Relaxed structures: MgAu6

One point defect at a time was put into MgAu6: Mg vacancy; Au vacancy (8-fold site); Au vacancy (12-fold site). The perfect cell has 28 atoms. Its lattice was held, and the atoms relaxed.

A neutral Mg vacancy in MgAu6 (P4/mmm), 28-atom cell, relaxed in r2SCAN:
{"group": "I4/mmm", "cell": {"a": 8.031, "c": 16.267}, "sites": [["Au", "4d", 0, 0.5, 0.25], ["Au", "4e", 0, 0, 0.2505], ["Au", "8h", 0.2431, 0.2431, 0], ["Au", "16n", 0, 0.2481, 0.1285], ["Au", "16n", 0, 0.2504, 0.3728], ["Mg", "2b", 0, 0, 0.5], ["Mg", "4c", 0, 0.5, 0]]}

A neutral Mg vacancy in MgAu6 (P4/mmm), 28-atom cell, relaxed in PBEsol:
{"group": "I4/mmm", "cell": {"a": 7.966, "c": 16.123}, "sites": [["Au", "4d", 0, 0.5, 0.25], ["Au", "4e", 0, 0, 0.2507], ["Au", "8h", 0.2426, 0.2426, 0], ["Au", "16n", 0, 0.2479, 0.1289], ["Au", "16n", 0, 0.2505, 0.3723], ["Mg", "2b", 0, 0, 0.5], ["Mg", "4c", 0, 0.5, 0]]}

A neutral Au vacancy (8-fold site) in MgAu6 (P4/mmm), 28-atom cell, relaxed in r2SCAN:
{"group": "I4/mmm", "cell": {"a": 8.031, "c": 16.267}, "sites": [["Au", "2a", 0, 0, 0], ["Au", "4c", 0, 0.5, 0], ["Au", "8f", 0.25, 0.25, 0.25], ["Au", "16n", 0, 0.2449, 0.3813], ["Au", "16n", 0, 0.2516, 0.1222], ["Mg", "4d", 0, 0.5, 0.25], ["Mg", "4e", 0, 0, 0.251]]}

A neutral Au vacancy (8-fold site) in MgAu6 (P4/mmm), 28-atom cell, relaxed in PBEsol:
{"group": "I4/mmm", "cell": {"a": 7.966, "c": 16.123}, "sites": [["Au", "2a", 0, 0, 0], ["Au", "4c", 0, 0.5, 0], ["Au", "8f", 0.25, 0.25, 0.25], ["Au", "16n", 0, 0.2451, 0.3815], ["Au", "16n", 0, 0.2515, 0.1214], ["Mg", "4d", 0, 0.5, 0.25], ["Mg", "4e", 0, 0, 0.2507]]}

A neutral Au vacancy (12-fold site) in MgAu6 (P4/mmm), 28-atom cell, relaxed in r2SCAN:
{"group": "I4/mmm", "cell": {"a": 8.031, "c": 16.267}, "sites": [["Au", "2a", 0, 0, 0], ["Au", "4c", 0, 0.5, 0], ["Au", "8f", 0.25, 0.25, 0.25], ["Au", "16n", 0, 0.2451, 0.3725], ["Au", "16n", 0, 0.2507, 0.1275], ["Mg", "8h", 0.2397, 0.2397, 0.5]]}

A neutral Au vacancy (12-fold site) in MgAu6 (P4/mmm), 28-atom cell, relaxed in PBEsol:
{"group": "I4/mmm", "cell": {"a": 7.966, "c": 16.123}, "sites": [["Au", "2a", 0, 0, 0], ["Au", "4c", 0, 0.5, 0], ["Au", "8f", 0.25, 0.25, 0.25], ["Au", "16n", 0, 0.2457, 0.3715], ["Au", "16n", 0, 0.2507, 0.1279], ["Mg", "8h", 0.2396, 0.2396, 0.5]]}
